Crystal record: KNaPd4O6 (R3m)

KNaPd4O6 was derived from KPd2O3 (R-3m) by replacing 50% of the K by Na in an ordered pattern.

Method
GPAW relaxed the cell in PBE, with GPAW's PBE PAW data sets, plane waves to 800 eV, Gaussian smearing of 0.02 eV. That geometry also served for the hybrid HSE06@PBE (GPAW). A copy was also relaxed with the machine-learned potential MACE-MPA-0.

Computing times, on virtual CPUs of a shared server
Method | k-points | One run
PBE (GPAW) | 5×5×5 | 2.3 min on 6 CPUs
SCAN (VASP) | 5×5×5 | not given
HSE06@PBE (GPAW) | 3×3×3 | 4 min on 6 CPUs
MACE-MPA-0 | n/a | under 1 s on 1 CPU
One run is the wall time to compute the 12-atom cell from scratch, at fixed geometry with those k-points, plus any analysis of its bands, orbitals and charges, which differs between methods.

The HSE06@PBE k-mesh misses a band edge, which was reached by a step of 0.10 eV along the PBE bands.

Properties
Property | PBE | HSE06@PBE | MACE-MPA-0
Band gap (eV) | 0.20 | 1.58 | n/a
Formation energy (eV/atom) | −0.745 | n/a | −0.891
Volume per atom (Å³) | 16.43 | n/a | 16.58
Bulk modulus (GPa) | n/a | n/a | 46

Local-orbital PBE in the program CP2K has no result, as its relaxation didn't settle in 14 steps.

Stability
At 0 K, MACE-MPA-0 finds no imaginary vibration at the zone centre. Its PBE energy of mixing from KPd2O3 and NaPd2O3 in the R-3m structure is +12 meV/atom.

Structure
The crystal is trigonal (R3m). Its primitive cell in fractional coordinates:
a, b, c = 6.926, 6.926, 6.926 Å; α, β, γ = 53.14°, 53.14°, 53.14°
O 0.3985 0.8872 0.8872
O 0.8872 0.8872 0.3985
O 0.8872 0.3985 0.8872
O 0.6147 0.1074 0.1074
O 0.1074 0.1074 0.6147
O 0.1074 0.6147 0.1074
Na 0.8266 0.8266 0.8266
K 0.1712 0.1712 0.1712
Pd 0.5001 0.9987 0.5001
Pd 0.9987 0.5001 0.5001
Pd 0.5001 0.5001 0.9987
Pd 0.0011 0.0011 0.0011

Na has 6 O at 2.52 to 2.72 Å.